Relaxed structures: CaCdZnSb2

Films of CaCdZnSb2 with (11-20) faces were cut to different thicknesses. Each has the bulk's composition, and bare surfaces. The in-plane lattice was held at the bulk's, and all atoms relaxed.

The (11-20) surface of CaCdZnSb2 (P3m1), 4.5 Å film, relaxed in PBEsol (VASP):
10
Lattice="7.4432 0 0 0 7.8533 0 0 0 15.2671" pbc="T T F"
Sb 1.953 6.444 6.132
Sb 5.57 1.365 6.305
Cd 2.763 1.186 6.82
Ca 0.022 3.855 7.01
Zn 4.577 6.783 6.997
Zn 4.577 2.856 8.27
Ca 0.022 7.782 8.258
Cd 2.763 5.113 8.447
Sb 5.57 5.292 8.963
Sb 1.953 2.517 9.135

The (11-20) surface of CaCdZnSb2 (P3m1), 6.8 Å film, relaxed in PBEsol (VASP):
15
Lattice="7.4432 0 0 0 7.8533 0 0 0 17.5342" pbc="T T F"
Sb 1.934 6.505 6.181
Sb 5.619 1.269 6.347
Ca 7.375 4.022 6.591
Cd 2.866 1.24 6.83
Zn 4.492 6.732 6.858
Zn 5.407 2.331 8.767
Sb 1.562 2.727 8.767
Sb 5.492 5.094 8.767
Cd 2.506 5.416 8.767
Ca 0.01 7.722 8.767
Cd 2.866 1.24 10.704
Zn 4.492 6.732 10.676
Ca 7.375 4.022 10.943
Sb 5.619 1.269 11.188
Sb 1.934 6.505 11.354

The (11-20) surface of CaCdZnSb2 (P3m1), 9.1 Å film, relaxed in PBEsol (VASP):
20
Lattice="7.4432 0 0 0 7.8533 0 0 0 19.8012" pbc="T T F"
Sb 2.023 6.39 6.118
Sb 5.547 1.362 6.379
Cd 2.776 1.15 6.715
Ca 7.403 3.949 6.774
Zn 4.575 6.762 6.954
Ca 0.026 7.813 8.509
Zn 4.767 2.603 8.649
Cd 2.698 5.3 8.639
Sb 1.788 2.651 8.825
Sb 5.611 5.213 8.891
Sb 5.611 1.286 10.911
Sb 1.788 6.578 10.977
Cd 2.698 1.373 11.162
Zn 4.767 6.529 11.152
Ca 0.026 3.886 11.292
Zn 4.575 2.836 12.847
Ca 7.403 0.023 13.027
Cd 2.776 5.077 13.087
Sb 5.547 5.289 13.422
Sb 2.023 2.463 13.683
